Relaxed structures: MoCrO4

In MoCrO4, every Mo atom was replaced by W or Ir. Each began in the structure of MoCrO4, and the atoms and the lattice relaxed within its symmetry.

MoCrO4 (Cmmm), spin-polarized, relaxed in PBE (Quantum ESPRESSO) (doubtful: the cell's symmetry or starting geometry may have kept it from a lower structure):
{"group": "Cmmm", "cell": {"a": 6.544, "b": 6.739, "c": 2.862}, "sites": [["Cr", "2a", 0, 0, 0], ["Mo", "2c", 0, 0.5, 0.5], ["O", "4h", 0.2052, 0, 0.5], ["O", "4i", 0, 0.2913, 0]]}

IrCrO4 (Cmmm), spin-polarized, not the ground state, relaxed in PBE (Quantum ESPRESSO):
{"group": "Cmmm", "cell": {"a": 6.35, "b": 6.355, "c": 3.063}, "sites": [["Cr", "2a", 0, 0, 0], ["Ir", "2c", 0, 0.5, 0.5], ["O", "4g", 0.2001, 0.5, 0], ["O", "4j", 0, 0.1907, 0.5]]}
